Relaxed structures: Na2Te

The outermost plane of Na on both faces of a (110) film of Na2Te was replaced by Li, K or Ag. The film has 9 atoms in its cell. They relaxed, at the in-plane lattice that an earlier step gave it.

A (110) film of Na2Te, about 8 Å thick, relaxed in PBE (VASP):
9
Lattice="5.1769 0 0 0 7.3212 0 0 0 18.1793" pbc="T T F"
Te 2.588 3.661 6.498
Na 0 2.004 6.644
Na 0 5.317 6.644
Te 0 0 9.09
Na 2.588 1.885 9.09
Na 2.588 5.436 9.09
Na 0 2.004 11.535
Na 0 5.317 11.535
Te 2.588 3.661 11.682

A (110) film of Na2Te, about 8 Å thick, with Li for the outermost Na, relaxed in PBE (VASP):
9
Lattice="5.1769 0 0 0 7.3212 0 0 0 18.1834" pbc="T T F"
Te 2.588 3.661 6.644
Li 0 2.18 7.001
Li 0 5.141 7.001
Te 0 0 9.092
Na 2.588 1.805 9.092
Na 2.588 5.517 9.092
Li 0 2.18 11.182
Li 0 5.141 11.182
Te 2.588 3.661 11.539

A (110) film of Na2Te, about 8 Å thick, with K for the outermost Na, relaxed in PBE (VASP):
9
Lattice="5.1769 0 0 0 7.3212 0 0 0 18.1834" pbc="T T F"
K 0 1.736 6.137
K 0 5.585 6.137
Te 2.588 3.661 6.402
Te 0 0 9.092
Na 2.588 1.905 9.092
Na 2.588 5.416 9.092
Te 2.588 3.661 11.781
K 0 1.736 12.046
K 0 5.585 12.046

A (110) film of Na2Te, about 8 Å thick, with Ag for the outermost Na, relaxed in PBE (VASP):
9
Lattice="5.1769 0 0 0 7.3212 0 0 0 18.1834" pbc="T T F"
Te 2.588 3.661 6.558
Ag 0 2.293 7.329
Ag 0 5.028 7.329
Te 0 0 9.092
Na 2.588 1.815 9.092
Na 2.588 5.506 9.092
Ag 0 2.293 10.854
Ag 0 5.028 10.854
Te 2.588 3.661 11.625
